Relaxed structures: TiMo2CrN4

In TiMo2CrN4, one N atom in 16 (next to 3 Cr and 3 Ti) was replaced by C or O. All runs used one cell of 32 atoms, in which the atoms and the lattice relaxed.

TiMo2CrN4 (Cm), spin-polarized, relaxed in PBEsol:
{"group": "Cm", "cell": {"a": 4.873, "b": 2.814, "c": 10.867, "beta": 90.06}, "sites": [["Cr", "2a", 0.4992, 0.5, 0.0032], ["Mo", "2a", 0.0002, 0, 0.4958], ["Mo", "2a", 0.0007, 0, 0.7586], ["N", "2a", 0.1669, 0.5, 0.8843], ["N", "2a", 0.1672, 0.5, 0.6341], ["N", "2a", 0.3329, 0, 0.1147], ["N", "2a", 0.333, 0, 0.3681], ["Ti", "2a", 0.4999, 0.5, 0.2412]]}

C substituting for N (next to 3 Cr and 3 Ti) in TiMo2CrN4 (Cm), 1 in 16, spin-polarized, relaxed in PBEsol (doubtful):
32
Lattice="-2.8128 4.8722 0.0007 -2.8128 -4.8722 -0.0007 -2.8128 0.0016 10.8949" pbc="T T T"
Cr -2.812 -4.774 0.026
Cr -4.165 -2.51 0.022
Cr -1.46 -2.511 0.022
Cr -2.814 0.046 0.038
C -2.813 -3.245 1.25
N -4.226 -0.813 1.217
N -1.4 -0.813 1.216
N -2.813 1.643 1.235
Ti -4.23 -2.426 2.63
Ti -5.626 -0.016 2.632
Ti -2.813 -0.004 2.628
Ti -4.209 2.446 2.631
N -4.214 -0.809 4.009
N -5.626 1.622 4.027
N -2.813 1.617 4.015
N -4.224 4.064 4.01
Mo -4.217 -2.43 5.397
Mo -5.626 -0.005 5.405
Mo -2.813 -0.006 5.396
Mo -4.222 2.442 5.398
N -4.219 -4.06 6.903
N -5.626 -1.623 6.907
N -2.813 -1.624 6.897
N -4.22 0.812 6.904
Mo -4.218 -2.435 8.252
Mo -5.625 -0.001 8.266
Mo -2.813 -0.002 8.254
Mo -4.221 2.437 8.253
N -5.626 -1.628 9.626
N -7.039 0.816 9.619
N -4.213 0.816 9.619
N -5.626 3.246 9.589

C substituting for N (next to 3 Cr and 3 Ti) in TiMo2CrN4 (Cm), 1 in 16, spin-polarized, relaxed in r2SCAN (doubtful):
32
Lattice="-2.8726 4.93 -0.004 -2.8725 -4.93 0.004 -2.8725 -0.009 10.9384" pbc="T T T"
Cr -4.308 -2.479 0.055
Cr -5.745 -0.005 0.056
Cr -2.872 -0.009 0.058
Cr -4.31 2.451 0.051
C -2.872 -3.254 1.243
N -4.313 -0.811 1.234
N -1.432 -0.811 1.236
N -2.873 1.67 1.233
Ti -4.308 -2.467 2.649
Ti -4.31 2.463 2.645
Ti -5.746 0.004 2.666
Ti -2.872 -0.006 2.669
N -4.302 -0.823 4.01
N -2.873 1.631 4.025
N -4.316 4.108 4.011
N -5.745 1.642 4.051
Mo -4.333 -2.454 5.417
Mo -5.74 -0.023 5.411
Mo -2.878 -0.008 5.409
Mo -4.285 2.472 5.413
N -4.308 -4.122 6.938
N -5.745 -1.654 6.948
N -2.872 -1.658 6.936
N -4.31 0.808 6.936
Mo -4.308 -2.475 8.279
Mo -5.745 -0.008 8.28
Mo -2.872 -0.008 8.279
Mo -4.31 2.455 8.275
N -5.745 -1.654 9.628
N -7.179 0.809 9.63
N -4.311 0.808 9.631
N -5.745 3.277 9.598

O substituting for N (next to 3 Cr and 3 Ti) in TiMo2CrN4 (Cm), 1 in 16, spin-polarized, relaxed in PBEsol (doubtful):
32
Lattice="-2.8108 4.8691 0.0006 -2.8108 -4.8691 -0.0006 -2.8108 0.0012 10.8907" pbc="T T T"
Cr -2.811 -0.018 0.025
Cr -4.069 2.531 0.01
Cr -1.553 2.531 0.01
Cr -2.811 4.696 0.009
O -2.811 -3.243 1.269
N -4.227 -0.816 1.266
N -1.395 -0.816 1.266
N -2.811 1.633 1.258
Ti -4.216 -2.435 2.646
Ti -5.622 0.003 2.647
Ti -2.811 0.001 2.627
Ti -4.217 2.434 2.646
N -4.218 -0.813 4.008
N -5.622 1.625 4
N -2.811 1.627 4.004
N -4.215 4.056 4.008
Mo -4.221 -2.437 5.4
Mo -5.622 0 5.401
Mo -2.811 0.007 5.398
Mo -4.211 2.432 5.401
N -4.213 -4.059 6.898
N -5.622 -1.619 6.896
N -2.811 -1.623 6.906
N -4.22 0.81 6.899
Mo -4.222 -2.438 8.252
Mo -5.622 0.001 8.263
Mo -2.811 0.008 8.251
Mo -4.21 2.431 8.253
N -5.622 3.249 9.596
N -5.622 -1.632 9.652
N -7.031 0.815 9.655
N -4.212 0.815 9.655

O substituting for N (next to 3 Cr and 3 Ti) in TiMo2CrN4 (Cm), 1 in 16, spin-polarized, relaxed in r2SCAN:
32
Lattice="-2.8668 4.9204 0.0017 -2.8668 -4.9204 -0.0017 -2.8668 0.0037 10.9407" pbc="T T T"
Cr -4.281 2.483 0.024
Cr -1.452 2.483 0.024
Cr -2.867 4.856 0.026
Cr -2.867 0.005 0.056
O -2.867 -3.269 1.253
N -4.298 -0.796 1.252
N -1.436 -0.796 1.252
N -2.867 1.662 1.251
Ti -4.322 -2.443 2.678
Ti -5.734 -0.021 2.679
Ti -2.867 0.001 2.665
Ti -4.279 2.477 2.679
N -4.3 -0.815 4.031
N -5.734 1.647 3.989
N -2.867 1.648 4.027
N -4.3 4.106 4.033
Mo -4.274 -2.479 5.418
Mo -5.734 0.04 5.423
Mo -2.867 0.014 5.424
Mo -4.326 2.441 5.42
N -4.3 -4.107 6.94
N -5.734 -1.644 6.925
N -2.867 -1.646 6.945
N -4.3 0.814 6.941
Mo -4.303 -2.462 8.282
Mo -5.734 -0.006 8.289
Mo -2.867 -0.005 8.28
Mo -4.298 2.458 8.283
N -5.734 -1.646 9.665
N -7.17 0.816 9.663
N -4.297 0.816 9.663
N -5.734 3.262 9.693
